KFeSn3O8 (Cm)

The starting structure is Materials Project mp-1223574.

VASP relaxed the atoms and the lattice in PBE+U, with PBE PAW potentials (O, K_sv, Fe_pv, Sn_d), a 520 eV cutoff, Gaussian smearing of 0.05 eV, U = 5.3 eV on Fe d and 4×3×3 k-points along the computed cell's own vectors. r2SCAN was run once at that geometry, with no U, from the same starting spins. The spins are collinear and spin–orbit coupling is left out, so no moment has an orbital part. An atom's moment is the part within a sphere round it, so the atoms' moments needn't add up to the cell's. In a test, such moments on V to Ni lay typically 0.2 to 0.4 μB from measured ordered moments. In a test, a search of spin orders like the one below ended with antiparallel spins for three in four known antiferromagnets, and with parallel ones for seven in eight ferromagnets.

Computing times, on virtual CPUs of a shared server
Method | k-points | Work | Runs | Total CPU time
PBE+U (VASP) | 4×3×3 | 1 cell of 26 atoms, relaxed | 13 | 7.9 h
r2SCAN (VASP) | 4×3×3 | 1 cell of 26 atoms, fixed geometry | 1 | 84 min
A total includes any relaxation, mostly from another method's geometry, and further runs for band edges, spin states, other properties or references, whose cells and meshes can differ.

The PBE+U formation energy is against the pure elements, each relaxed by the same method but with no U on Fe. It includes the fitted corrections of Wang et al. (2021) that the Materials Project uses: −0.687 eV for each O and −2.256 eV for each Fe. In a test on known compounds, such values lay typically 0.05 eV per atom from measured enthalpies, and over 0.18 in one case of ten. It doesn't show whether the crystal is stable against other compounds.

Net spin moment of the 26-atom cell: PBE+U gives 0.00 μB, r2SCAN gives 0.00 μB
Formation energy: PBE+U gives −2.024 eV/atom
Volume: PBE+U gives 13.80 Å³ per atom

In PBE+U the state given has antiparallel spins that cancel, and a gap at the computed k-points. Its spins started with sizes of 5 μB on Fe. The cell was doubled to hold this order. The crystal was first relaxed from a start with parallel spins, and two other patterns of signs were then tried at that geometry. The lower lay 17 meV per atom of Fe below the first state, so it was relaxed in its turn and is the one given. The first had parallel spins, with a net moment of 10.00 μB for this cell. An order that wasn't tried may lie lower. The relaxation kept the symmetry of the atoms and their starting spins. Any distortions of under 0.02 Å were then averaged out.

The crystal is monoclinic (Cm). Its 26-atom cell in POSCAR format:
KFeSn3O8
1.0
0 -6.4214 0
-7.4432 1.6054 -0.0558
-0.0624 1.6054 -7.5056
O K Fe Sn
16 2 2 6
Direct
0.0775 0.3513 0.9586
0.4239 0.6459 0.0496
0.1014 0.0552 0.3505
0.3973 0.9508 0.6384
0.2697 0.7121 0.3666
0.23 0.2902 0.6298
0.0808 0.6187 0.7043
0.4214 0.3915 0.2941
0.5775 0.3513 0.9586
0.9239 0.6459 0.0496
0.6014 0.0552 0.3505
0.8973 0.9508 0.6384
0.7697 0.7121 0.3666
0.73 0.2902 0.6298
0.5808 0.6187 0.7043
0.9214 0.3915 0.2941
0.2461 0.9777 0.0066
0.7461 0.9777 0.0066
0.1757 0.5175 0.1851
0.6757 0.5175 0.1851
0.3279 0.4818 0.8299
0.0797 0.8125 0.5064
0.4186 0.1945 0.48
0.8279 0.4818 0.8299
0.5797 0.8125 0.5064
0.9186 0.1945 0.48

Spin moments in μB, in the same order of atoms:
PBE+U: 0.06 0.00 0.00 0.01 0.06 0.00 0.00 0.00 −0.06 0.00 0.00 −0.01 −0.06 0.00 0.00 0.00 0.00 0.00 4.30 −4.30 0.00 0.00 0.00 0.00 0.00 0.00
r2SCAN: 0.08 0.00 −0.01 0.01 0.08 −0.01 0.00 0.00 −0.08 0.00 0.01 −0.01 −0.08 0.01 0.00 0.00 0.00 0.00 4.14 −4.14 0.00 0.00 0.00 0.00 0.00 0.00